Relaxed structures: InAuCuBi

Films of InAuCuBi with (11-20) faces were cut to different thicknesses. Each has the bulk's composition, and bare surfaces. The in-plane lattice was held at the bulk's, and all atoms relaxed.

The (11-20) surface of InAuCuBi (P3m1), 4.3 Å film, relaxed in r2SCAN:
8
Lattice="5.3219 0 0 0 7.5443 0 0 0 15.1659" pbc="T T F"
Bi 1.549 6.137 6.315
In 3.808 1.431 6.428
Au 5.288 3.746 6.847
Cu 2.659 3.775 6.834
Cu 2.659 0.003 8.332
Au 5.288 7.518 8.319
In 3.808 5.204 8.738
Bi 1.549 2.365 8.851

The (11-20) surface of InAuCuBi (P3m1), 4.3 Å film, relaxed in PBEsol:
8
Lattice="5.2669 0 0 0 7.5027 0 0 0 15.1659" pbc="T T F"
Bi 1.511 6.133 6.359
In 3.781 1.398 6.482
Au 5.24 3.724 6.775
Cu 2.635 3.751 6.762
Cu 2.635 -0.001 8.404
Au 5.24 7.475 8.391
In 3.781 5.149 8.684
Bi 1.511 2.382 8.807

The (11-20) surface of InAuCuBi (P3m1), 6.5 Å film, relaxed in r2SCAN:
12
Lattice="5.3219 0 0 0 7.5443 0 0 0 17.3317" pbc="T T F"
Bi 1.549 6.233 6.349
Au 5.252 3.881 6.633
In 3.922 1.367 6.736
Cu 2.641 3.784 6.669
Bi 1.417 2.36 8.666
In 3.802 5.118 8.666
Au 0.011 7.369 8.666
Cu 2.635 7.432 8.666
In 3.922 1.367 10.596
Cu 2.641 3.784 10.663
Au 5.252 3.881 10.699
Bi 1.549 6.233 10.983

The (11-20) surface of InAuCuBi (P3m1), 6.5 Å film, relaxed in PBEsol:
12
Lattice="5.2669 0 0 0 7.5027 0 0 0 17.3317" pbc="T T F"
Bi 1.519 6.216 6.369
Au 5.206 3.857 6.632
In 3.89 1.359 6.742
Cu 2.611 3.761 6.655
Bi 1.388 2.359 8.666
In 3.759 5.064 8.666
Au 0.016 7.315 8.666
Cu 2.619 7.393 8.666
In 3.89 1.359 10.59
Cu 2.611 3.761 10.677
Au 5.206 3.857 10.7
Bi 1.519 6.216 10.963

The (11-20) surface of InAuCuBi (P3m1), 8.7 Å film, relaxed in r2SCAN:
16
Lattice="5.3219 0 0 0 7.5443 0 0 0 19.4976" pbc="T T F"
Bi 1.517 6.323 6.328
In 3.872 1.388 6.586
Cu 2.658 3.892 6.695
Au 5.256 3.89 6.653
Cu 2.66 7.403 8.621
Au 5.29 7.422 8.561
Bi 1.453 2.405 8.663
In 3.903 4.998 8.832
In 3.903 1.225 10.666
Bi 1.453 6.177 10.835
Cu 2.66 3.631 10.877
Au 5.29 3.65 10.937
Cu 2.658 0.12 12.802
Au 5.256 0.118 12.845
In 3.872 5.161 12.911
Bi 1.517 2.551 13.17

The (11-20) surface of InAuCuBi (P3m1), 8.7 Å film, relaxed in PBEsol:
16
Lattice="5.2669 0 0 0 7.5027 0 0 0 19.4976" pbc="T T F"
Bi 1.511 6.294 6.355
In 3.852 1.396 6.622
Au 5.215 3.889 6.649
Cu 2.633 3.853 6.684
Cu 2.631 7.368 8.636
Au 5.236 7.363 8.568
Bi 1.408 2.396 8.664
In 3.848 4.954 8.826
In 3.848 1.203 10.672
Bi 1.408 6.148 10.834
Cu 2.631 3.616 10.861
Au 5.236 3.612 10.93
Cu 2.633 0.102 12.813
Au 5.215 0.138 12.849
In 3.852 5.147 12.876
Bi 1.511 2.542 13.142
